Relaxed structures: HfNb5N6

In HfNb5N6, every Hf atom was replaced by Ti or Zr. Each began in the structure of HfNb5N6, and the atoms and the lattice relaxed within its symmetry.

TiNb5N6 (P-6m2), relaxed in PBEsol (GPAW):
{"group": "P-6m2", "cell": {"a": 2.947, "c": 16.282}, "sites": [["N", "2g", 0, 0, 0.0844], ["N", "2g", 0, 0, 0.253], ["N", "2g", 0, 0, 0.4198], ["Nb", "1c", "1/3", "2/3", 0], ["Nb", "2h", "1/3", "2/3", 0.3382], ["Nb", "2i", "2/3", "1/3", 0.1689], ["Ti", "1f", "2/3", "1/3", 0.5]]}
